K3YMn2O6 (Pnnm)

The starting structure is that of K3YB2O6 (Pnnm), with B replaced by Mn.

VASP relaxed the atoms and the lattice in PBE+U, with PBE PAW potentials (O, K_sv, Mn_pv, Y_sv), a 520 eV cutoff, Gaussian smearing of 0.05 eV, U = 3.9 eV on Mn d and 3×2×4 k-points along the computed cell's own vectors. r2SCAN was run once at that geometry, with no U, from the same starting spins. The spins are collinear and spin–orbit coupling is left out, so no moment has an orbital part. An atom's moment is the part within a sphere round it, so the atoms' moments needn't add up to the cell's. In a test, such moments on V to Ni lay typically 0.2 to 0.4 μB from measured ordered moments. In a test, a search of spin orders like the one below ended with antiparallel spins for three in four known antiferromagnets, and with parallel ones for seven in eight ferromagnets.

Computing times, on virtual CPUs of a shared Intel Xeon server
Method | k-points | Work | Runs | Total CPU time
PBE+U (VASP) | 3×2×4 | 1 cell of 24 atoms, relaxed | 8 | 4 h
r2SCAN (VASP) | 3×2×4 | 1 cell of 24 atoms, fixed geometry | 1 | 56 min
A total includes any relaxation, mostly from another method's geometry, and further runs for band edges, spin states, other properties or references, whose cells and meshes can differ.

A machine-learned potential finds that the relaxed structure, once disturbed, distorts and gains about 26 meV per atom or more. The PBE+U formation energy is against the pure elements, each relaxed by the same method but with no U on Mn. It includes the fitted corrections of Wang et al. (2021) that the Materials Project uses: −0.687 eV for each O and −1.668 eV for each Mn. In a test on known compounds, such values lay typically 0.05 eV per atom from measured enthalpies, and over 0.18 in one case of ten. It doesn't show whether the crystal is stable against other compounds.

Net spin moment of the 24-atom cell: PBE+U gives 0.00 μB, r2SCAN gives 0.00 μB
Formation energy: PBE+U gives −2.154 eV/atom
Volume: PBE+U gives 19.51 Å³ per atom

In PBE+U the state given has antiparallel spins that cancel, and a gap at the computed k-points. Its spins started with sizes of 5 μB on Mn. The crystal was first relaxed from a start with parallel spins, and two other patterns of signs were then tried at that geometry. The lower lay 2 meV per atom of Mn below the first state, so it was relaxed in its turn and is the one given. The first had parallel spins, with a net moment of 16.00 μB for this cell. So small a difference leaves the true order open. The relaxation kept the symmetry of the atoms and their starting spins. Any distortions of under 0.02 Å were then averaged out.

The crystal is orthorhombic (Pnnm). Its 24-atom cell in POSCAR format:
K3YMn2O6
1.0
7.145 0 0
0 10.9126 0
0 0 6.0056
O K Mn Y
12 6 4 2
Direct
0.2973 0.0723 0.7382
0.2027 0.5723 0.2382
0.1869 0.3305 0.5
0.7027 0.9277 0.7382
0.2973 0.0723 0.2618
0.7973 0.4277 0.2382
0.2027 0.5723 0.7618
0.7027 0.9277 0.2618
0.7973 0.4277 0.7618
0.3131 0.8305 0
0.6869 0.1695 0
0.8131 0.6695 0.5
0.2192 0.3527 0
0.7808 0.6473 0
0.7192 0.1473 0.5
0.5 0.5 0.5
0.2808 0.8527 0.5
0 0 0
0.7513 0.3306 0
0.2487 0.6694 0
0.7487 0.8306 0.5
0.2513 0.1694 0.5
0.5 0 0
0 0.5 0.5

Spin moments in μB, in the same order of atoms:
PBE+U: 0.00 0.00 0.01 0.00 0.00 0.00 0.00 0.00 0.00 0.01 −0.01 −0.01 0.00 0.00 0.00 0.00 0.00 0.00 3.69 −3.69 3.69 −3.69 0.00 0.00
r2SCAN: −0.05 −0.05 −0.03 0.05 −0.05 0.05 −0.05 0.05 0.05 −0.03 0.03 0.03 0.00 0.00 0.00 0.00 0.00 0.00 3.49 −3.49 3.49 −3.49 0.00 0.00